Relaxed structures: Hg3ZrSe2Cl6

In Hg3ZrSe2Cl6, one Hg atom in 6 (site 1 of 2) was replaced by Ga or Cd. All runs used one cell of 24 atoms, in which the atoms and the lattice relaxed.

Hg3ZrSe2Cl6 (P21/c), relaxed in rVV10:
{"group": "P2_1/c", "cell": {"a": 6.55, "b": 7.583, "c": 13.371, "beta": 92.96}, "sites": [["Cl", "4e", 0.1717, 0.6411, 0.9417], ["Cl", "4e", 0.3567, 0.0616, 0.666], ["Cl", "4e", 0.3709, 0.2119, 0.9315], ["Hg", "2a", 0, 0, 0], ["Hg", "4e", 0.001, 0.6951, 0.2351], ["Se", "4e", 0.1978, 0.5386, 0.6706], ["Zr", "2d", 0.5, 0, 0.5]]}

Ga substituting for Hg (site 1 of 2) in Hg3ZrSe2Cl6 (P21/c), 1 in 6, spin-polarized, relaxed in rVV10:
24
Lattice="6.4983 0.0027 -0.0874 0.0037 7.4504 0.0255 -0.4328 0.0416 13.6709" pbc="T T T"
Cl 5.318 2.477 0.646
Cl 4.27 5.863 0.816
Cl 2.32 3.337 2.233
Se 1.319 7.195 2.382
Hg -0.005 5.232 3.31
Hg -0.02 1.483 3.65
Se 5.113 3.461 4.452
Cl 4.058 6.994 4.589
Cl 2.255 2.219 5.882
Cl 0.908 6.432 6.059
Hg 6.281 3.749 6.757
Zr 3.035 7.47 6.814
Cl 5.161 1.056 7.54
Cl 3.81 5.271 7.722
Cl 2.01 0.495 9.014
Se 0.951 4.03 9.149
Hg 6.085 6.006 9.958
Hg 6.069 2.258 10.287
Se 4.747 0.297 11.221
Cl 3.74 4.148 11.371
Cl 1.787 1.624 12.788
Cl 0.74 5.014 12.96
Ga 6.064 0.061 13.582
Zr 2.811 3.769 13.637

Ga substituting for Hg (site 1 of 2) in Hg3ZrSe2Cl6 (P21/c), 1 in 6, spin-polarized, relaxed in r2SCAN+D3(BJ) (doubtful: this method may have relaxed the cell to another structure than the given one):
24
Lattice="6.5164 0.0178 -0.0332 0.0214 7.4027 0.0347 -0.3223 0.0576 13.4878" pbc="T T T"
Zr 3.247 3.74 0.009
Cl 5.28 2.37 0.695
Cl 4.342 5.751 0.829
Cl 2.31 3.313 2.233
Se 1.289 7.173 2.366
Hg -0.005 5.248 3.267
Hg 0.032 1.511 3.613
Se 5.232 3.48 4.443
Cl 4.168 7.015 4.567
Cl 2.263 2.197 5.843
Cl 1.039 6.365 5.986
Zr 3.095 0.042 6.727
Hg 6.343 3.781 6.707
Cl 5.19 1.119 7.467
Cl 3.94 5.289 7.662
Cl 2.061 0.46 8.929
Se 0.953 4.008 9.007
Hg 6.176 5.946 9.929
Hg 6.181 2.216 10.127
Se 4.955 0.314 11.162
Cl 3.862 4.031 11.246
Cl 1.828 1.619 12.658
Cl 0.913 5.026 12.819
Ga -0.195 0.285 13.471

Cd substituting for Hg (site 1 of 2) in Hg3ZrSe2Cl6 (P21/c), 1 in 6, relaxed in rVV10:
24
Lattice="6.5202 0.0023 -0.0908 0.0029 7.481 0.0186 -0.4465 0.0332 13.5779" pbc="T T T"
Cd 0 0 0
Zr 3.262 3.742 -0.036
Cl 5.355 2.544 0.656
Cl 4.229 5.9 0.821
Cl 2.314 3.339 2.217
Se 1.268 7.223 2.326
Hg -0.044 5.25 3.267
Hg -0.063 1.486 3.611
Se 5.112 3.475 4.419
Cl 4.068 7.027 4.538
Cl 2.248 2.211 5.834
Cl 0.915 6.45 6.007
Zr 3.037 0.018 6.744
Hg -0.222 3.757 6.798
Cl 5.162 1.066 7.498
Cl 3.828 5.305 7.672
Cl 2.009 0.489 8.967
Se 0.964 4.041 9.086
Hg 6.14 6.031 9.894
Hg 6.12 2.266 10.238
Se 4.809 0.293 11.179
Cl 3.762 4.177 11.289
Cl 1.847 1.617 12.684
Cl 0.721 4.973 12.849

Cd substituting for Hg (site 1 of 2) in Hg3ZrSe2Cl6 (P21/c), 1 in 6, relaxed in r2SCAN+D3(BJ):
24
Lattice="6.5281 0.0024 -0.0477 0.0031 7.4167 0.0214 -0.3592 0.0383 13.4475" pbc="T T T"
Cd 0 0 0
Zr 3.266 3.71 -0.013
Cl 5.296 2.447 0.695
Cl 4.313 5.812 0.819
Cl 2.297 3.372 2.211
Se 1.224 7.17 2.318
Hg -0.042 5.251 3.28
Hg -0.002 1.514 3.567
Se 5.222 3.452 4.431
Cl 4.134 7.013 4.525
Cl 2.246 2.172 5.809
Cl 1.002 6.356 5.964
Zr 3.084 0.02 6.7
Hg -0.178 3.728 6.734
Cl 5.17 1.102 7.457
Cl 3.926 5.285 7.612
Cl 2.038 0.445 8.896
Se 0.95 4.005 8.991
Hg 6.174 5.943 9.854
Hg 6.214 2.206 10.142
Se 4.948 0.288 11.103
Cl 3.875 4.086 11.21
Cl 1.859 1.645 12.602
Cl 0.876 5.01 12.726
